Relaxed structures: Al2CS

Hydrostatic pressure was applied to Al2CS. The atoms and the lattice relaxed at each pressure.

Al2CS (P-4m2), at 1.5 GPa, relaxed in r2SCAN (VASP):
{"group": "P-4m2", "cell": {"a": 3.427, "c": 5.103}, "sites": [["Al", "2g", 0, 0.5, 0.1888], ["C", "1a", 0, 0, 0], ["S", "1c", 0.5, 0.5, 0.5]]}

Al2CS (P-4m2), at 1.5 GPa, relaxed in PBEsol (Quantum ESPRESSO):
{"group": "P-4m2", "cell": {"a": 3.425, "c": 5.107}, "sites": [["Al", "2g", 0, 0.5, 0.1886], ["C", "1a", 0, 0, 0], ["S", "1c", 0.5, 0.5, 0.5]]}

Al2CS (P-4m2), at 1.5 GPa, relaxed in LDA (ABINIT):
{"group": "P-4m2", "cell": {"a": 3.398, "c": 5.062}, "sites": [["Al", "2g", 0, 0.5, 0.1885], ["C", "1a", 0, 0, 0], ["S", "1c", 0.5, 0.5, 0.5]]}

Al2CS (P-4m2), at 3 GPa, relaxed in r2SCAN (VASP):
{"group": "P-4m2", "cell": {"a": 3.414, "c": 5.084}, "sites": [["Al", "2g", 0, 0.5, 0.1889], ["C", "1a", 0, 0, 0], ["S", "1c", 0.5, 0.5, 0.5]]}

Al2CS (P-4m2), at 3 GPa, relaxed in PBEsol (Quantum ESPRESSO):
{"group": "P-4m2", "cell": {"a": 3.411, "c": 5.087}, "sites": [["Al", "2g", 0, 0.5, 0.1887], ["C", "1a", 0, 0, 0], ["S", "1c", 0.5, 0.5, 0.5]]}

Al2CS (P-4m2), at 3 GPa, relaxed in LDA (ABINIT):
{"group": "P-4m2", "cell": {"a": 3.385, "c": 5.043}, "sites": [["Al", "2g", 0, 0.5, 0.1886], ["C", "1a", 0, 0, 0], ["S", "1c", 0.5, 0.5, 0.5]]}

Al2CS (P-4m2), at 4.5 GPa, relaxed in r2SCAN (VASP):
{"group": "P-4m2", "cell": {"a": 3.402, "c": 5.065}, "sites": [["Al", "2g", 0, 0.5, 0.1889], ["C", "1a", 0, 0, 0], ["S", "1c", 0.5, 0.5, 0.5]]}

Al2CS (P-4m2), at 4.5 GPa, relaxed in PBEsol (Quantum ESPRESSO):
{"group": "P-4m2", "cell": {"a": 3.399, "c": 5.068}, "sites": [["Al", "2g", 0, 0.5, 0.1888], ["C", "1a", 0, 0, 0], ["S", "1c", 0.5, 0.5, 0.5]]}

Al2CS (P-4m2), at 4.5 GPa, relaxed in LDA (ABINIT):
{"group": "P-4m2", "cell": {"a": 3.372, "c": 5.024}, "sites": [["Al", "2g", 0, 0.5, 0.1887], ["C", "1a", 0, 0, 0], ["S", "1c", 0.5, 0.5, 0.5]]}

Al2CS (P-4m2), at 6 GPa, relaxed in r2SCAN (VASP):
{"group": "P-4m2", "cell": {"a": 3.39, "c": 5.048}, "sites": [["Al", "2g", 0, 0.5, 0.189], ["C", "1a", 0, 0, 0], ["S", "1c", 0.5, 0.5, 0.5]]}

Al2CS (P-4m2), at 6 GPa, relaxed in PBEsol (Quantum ESPRESSO):
{"group": "P-4m2", "cell": {"a": 3.386, "c": 5.05}, "sites": [["Al", "2g", 0, 0.5, 0.1889], ["C", "1a", 0, 0, 0], ["S", "1c", 0.5, 0.5, 0.5]]}

Al2CS (P-4m2), at 6 GPa, relaxed in LDA (ABINIT):
{"group": "P-4m2", "cell": {"a": 3.361, "c": 5.007}, "sites": [["Al", "2g", 0, 0.5, 0.1888], ["C", "1a", 0, 0, 0], ["S", "1c", 0.5, 0.5, 0.5]]}

Al2CS (P-4m2), at 6 GPa, relaxed in SCAN (GPAW):
{"group": "P-4m2", "cell": {"a": 3.388, "c": 5.051}, "sites": [["Al", "2g", 0, 0.5, 0.1889], ["C", "1a", 0, 0, 0], ["S", "1c", 0.5, 0.5, 0.5]]}
